Computed properties of VGaFe2 (P4/mmm)

VGaFe2 was modelled from VRu (Pm-3m) by replacing 50% of the V by Zr in an ordered pattern, then replacing Zr by Ga, then replacing Ru by Fe.

Structure relaxed by r2SCAN in our DFT code. Relaxed separately: the hybrid HSE06 (our DFT code) and PBEsol (our DFT code).

Computing times, on virtual CPUs of a shared AMD EPYC server
Method | k-points | One run
r2SCAN (our DFT code) | 9×9×13 | 30 s on 1 CPU
PBEsol (our DFT code) | 9×9×13 | 22 s on 1 CPU
LAK (VASP) | 9×9×13 | not given
r2SCAN-L (VASP) | 9×9×13 | not given
HSE06 (our DFT code) | 9×9×12 | 34 s on 4 CPUs
RPA@r2SCAN (VASP) | n/a | not given
PBEsol+DMFT (w2dynamics) | 20×16×16 | not given
One run is the wall time to compute the 4-atom cell from scratch, at fixed geometry with those k-points, plus any analysis of its bands, orbitals and charges, which differs between methods. The RPA's time for a cell covers about twenty starts of its program, on the primitive cell and several k-meshes, which count as one run. DMFT's k-points and times are for primitive cells, which can have fewer atoms, and one run covers its bands and all the iterations of its loop.

The properties listed below are for a state with no moment on Fe. HSE06 tends to make a metal's bands too wide and its moments too large, so a GGA is often nearer to measurement. The density of states is a broadened average over interpolated bands, and can be 20% or more from the value at the Fermi level itself. A review of the runs doubts the formation energy and density of states from LAK (VASP), as a missing or small moment may come from starting with too little spin, or none.

The crystal is tetragonal (P4/mmm). Its primitive cell in extended XYZ format, in Å:
4
Lattice="0 -2.8065 -2.8065 0 -2.8065 2.8065 -2.898 0 0" pbc="T T T"
Ga 0 0 0
V 0 -2.806 0
Fe -1.449 -1.403 -1.403
Fe -1.449 -1.403 1.403

At 0 K, r2SCAN finds no imaginary vibration at the zone centre, though the machine-learned potential SevenNet-l3i5 finds it unstable, with imaginary vibration in a supercell of 64 atoms (down to 150i cm⁻¹). The RPA's numerical error is about 5 meV per atom in a crystal with a clear gap and 15 in one without, or at times three times that, so it doesn't resolve smaller differences. Its formation energies count from magnetic elements whose own energies can be 0.1 to 0.2 eV per atom off. In RPA@r2SCAN (VASP), at the r2SCAN geometry, this crystal's formation energy from the elements is −0.212 eV/atom.

Formation energy (eV/atom): r2SCAN gives −0.027, HSE06 gives 0.263, PBEsol gives −0.292
Volume per atom (Å³): r2SCAN gives 11.41, HSE06 gives 11.33, PBEsol gives 11.29
Bulk modulus (GPa): HSE06 gives 244, PBEsol gives 242
Density of states at E_F (states/eV per atom): r2SCAN gives 0.15, HSE06 gives 0.04, PBEsol gives 0.26
Shear modulus (GPa): HSE06 gives 169, PBEsol gives 127

It has no band gap in r2SCAN, and the states at the Fermi level are mainly Fe d and V d. It has none in HSE06 either. The machine-learned potential SevenNet-l3i5 disagrees on the shear modulus, giving 45 GPa. LDA in the program GPAW has no result, as it didn't converge within the allowed steps. Dynamical mean-field theory (PBEsol+DMFT in w2dynamics; U = 6.6 eV and J = 0.82 eV on Fe d; U = 4.9 eV and J = 0.64 eV on V d) describes the paramagnet at 600 K. Such results depend on U and J. The paramagnet is a Fermi liquid. It has a mass enhancement of 1.4 and no large unscreened d moment.

A sample of this composition has been made, with a cell that fits Fm-3m (quoted by Kanchana et al., 2009).